Crystal record: VW4N5 (P-6m2)

This crystal was modelled from NbW4N5 (P-6m2; itself made from WN by substitution) by replacing Nb by V.

How was it computed?
Structure relaxed by PBE in the program GPAW. Relaxed separately: the machine-learned potential MACE-MPA-0 and PBEsol (VASP).

Computing times, on virtual CPUs of a shared server
Method | k-points | One run
PBE (GPAW) | 12×12×2 | 1.9 min on 8 CPUs
PBEsol (VASP) | 12×12×2 | not given
r2SCAN (VASP) | 12×12×2 | not given
MACE-MPA-0 | n/a | under 1 s on 1 CPU
One run is the wall time to compute the 10-atom cell from scratch, at fixed geometry with those k-points, plus any analysis of its bands, orbitals and charges, which differs between methods.

The density of states is a broadened average over interpolated bands, and can be 20% or more from the value at the Fermi level itself. In a related crystal, the density of states at E_F still moved on a denser k-mesh. A review of the runs doubts the density of states from PBE (GPAW), PBEsol (VASP) and r2SCAN (VASP), as the k-mesh, or the interpolation on it, may be too coarse.

What does the calculation predict?
Property | PBE | MACE-MPA-0 | PBEsol
Formation energy (eV/atom) | −0.324 | −0.414 | −0.557
Volume per atom (Å³) | 10.02 | 9.62 | 9.74
Bulk modulus (GPa) | n/a | 441 | n/a
Density of states at E_F (states/eV per atom) | 0.46 | n/a | 0.43

It has no band gap in PBE, and the states at the Fermi level are mainly W d and V d.

What is known of its stability?
At 0 K, MACE-MPA-0 finds no imaginary vibration in a supercell of 40 atoms.

Where are the atoms?
{"space_group": "P-6m2 (No. 187)", "abc_angstrom": [2.853, 2.853, 14.217], "angles": [90, 90, 120], "sites": [["N", "2i", 0.6667, 0.3333, 0.2077], ["N", "1e", 0.6667, 0.3333, 0], ["N", "2i", 0.6667, 0.3333, 0.4055], ["V", "1b", 0, 0, 0.5], ["W", "2g", 0, 0, 0.1023], ["W", "2g", 0, 0, 0.3068]]}